Computed properties of Y3Ag8 (C2/m)

The starting structure is a calculated one from the Alexandria database (agm005536441).

The geometry is from r2SCAN (our DFT code, 500 eV cutoff) under symmetry constraints. Single-point runs followed with the hybrid HSE06 (our DFT code). Values from PBEsol (our DFT code) and the machine-learned potential MACE-MPA-0 follow a separate relaxation.

Computing times, on virtual CPUs of a shared AMD EPYC server
Method | k-points | One run
r2SCAN (our DFT code) | 9×9×3 | 2.4 min on 1 CPU
r2SCAN (VASP) | 9×9×3 | not given
PBEsol (our DFT code) | 9×9×3 | 84 s on 1 CPU
MS0 (VASP) | 9×9×3 | not given
r2SCAN (our DFT code, second run) | 9×9×3 | 66 s on 1 CPU
HSE06 (our DFT code) | 9×9×3 | 53 s on 12 CPUs
HISS (our DFT code) | 9×9×3 | 51 s on 12 CPUs
MACE-MPA-0 | n/a | under 1 s on 1 CPU
One run is the wall time to compute the 11-atom cell from scratch, at fixed geometry with those k-points, plus any analysis of its bands, orbitals and charges, which differs between methods.

HSE06 tends to make a metal's bands too wide and its moments too large, so a GGA is often nearer to measurement. The density of states is a broadened average over interpolated bands, and can be 20% or more from the value at the Fermi level itself.

The crystal is monoclinic (C2/m). Its primitive cell in extended XYZ format, in Å:
11
Lattice="4.7917 -2.1188 -0.0294 4.7917 2.1188 -0.0294 -2.9997 0 11.0696" pbc="T T T"
Y 0 0 0
Y -0.884 0 7.146
Y 7.467 0 3.865
Ag 0.74 0 2.984
Ag 5.844 0 8.026
Ag -0.108 0 10.046
Ag 6.691 0 0.965
Ag 1.896 0 5.987
Ag 4.688 0 5.024
Ag 3.749 0 1.927
Ag 2.835 0 9.084

At 0 K, PBEsol finds no imaginary vibration at the zone centre, though MACE-MPA-0 finds a vibration that is very soft or unstable.

Property | r2SCAN | HSE06 | PBEsol | MACE-MPA-0
Formation energy (eV/atom) | −0.225 | n/a | −0.254 | −0.247
Volume per atom (Å³) | 20.40 | n/a | 19.65 | 20.93
Bulk modulus (GPa) | n/a | n/a | 89 | 66
Density of states within 0.4 eV of E_F (states/eV per atom) | 0.46 | 0.39 | 0.48 | n/a
Shear modulus (GPa) | n/a | n/a | 23 | 20
Debye temperature from elasticity (K) | n/a | n/a | 204 | 192
Highest phonon at Γ (cm⁻¹) | n/a | n/a | 182 | 154

It has no band gap in r2SCAN. It has none in HSE06 or HISS either.